Relaxed structures: Ca2TaPbO6

In Ca2TaPbO6, every Pb atom was replaced by Ti, Zr, Sn or Hf. Each began in the structure of Ca2TaPbO6, and the atoms and the lattice relaxed within its symmetry.

Ca2TaPbO6 (R3), unstable to distortion according to a learned potential, relaxed in r2SCAN (VASP):
{"group": "R3", "cell": {"a": 5.733, "c": 14.884}, "sites": [["Ca", "3a", 0, 0, 0.0018], ["Ca", "3a", 0, 0, 0.5081], ["O", "9b", 0.0186, 0.7377, 0.3836], ["O", "9b", 0.0609, 0.35, 0.8956], ["Pb", "3a", 0, 0, 0.7805], ["Ta", "3a", 0, 0, 0.2915]]}

Ca2TaSnO6 (R3), unstable to distortion according to a learned potential, relaxed in r2SCAN (VASP):
{"group": "R3", "cell": {"a": 5.669, "c": 14.417}, "sites": [["Ca", "3a", 0, 0, 0.487], ["Ca", "3a", 0, 0, 0.9903], ["O", "9b", 0.0093, 0.4021, 0.4429], ["O", "9b", 0.078, 0.7105, 0.2834], ["Sn", "3a", 0, 0, 0.2153], ["Ta", "3a", 0, 0, 0.7091]]}

Ca2TaHfO6 (R3), relaxed in r2SCAN (VASP):
{"group": "R3", "cell": {"a": 5.637, "c": 13.815}, "sites": [["Ca", "3a", 0, 0, 0.0279], ["Ca", "3a", 0, 0, 0.5258], ["Hf", "3a", 0, 0, 0.7922], ["O", "9b", 0.0014, 0.4185, 0.5477], ["O", "9b", 0.0107, 0.5882, 0.046], ["Ta", "3a", 0, 0, 0.2927]]}

Ca2TaTiO6 (R3), held on the lattice of Ca2TaPbO6, spin-polarized, relaxed in PBEsol (our DFT code):
{"group": "R3", "cell": {"a": 5.697, "c": 14.822}, "sites": [["Ca", "3a", 0, 0, 0.0078], ["Ca", "3a", 0, 0, 0.5094], ["O", "9b", 0.0098, 0.5697, 0.0517], ["O", "9b", 0.0997, 0.3342, 0.8891], ["Ta", "3a", 0, 0, 0.2924], ["Ti", "3a", 0, 0, 0.7873]]}

Ca2TaTiO6 (R3), held on the lattice of Ca2TaPbO6, spin-polarized, relaxed in r2SCAN (VASP):
{"group": "R3", "cell": {"a": 5.733, "c": 14.882}, "sites": [["Ca", "3a", 0, 0, 0.49], ["Ca", "3a", 0, 0, 0.9901], ["O", "9b", 0.0039, 0.4299, 0.4432], ["O", "9b", 0.1014, 0.7555, 0.282], ["Ta", "3a", 0, 0, 0.7091], ["Ti", "3a", 0, 0, 0.2157]]}
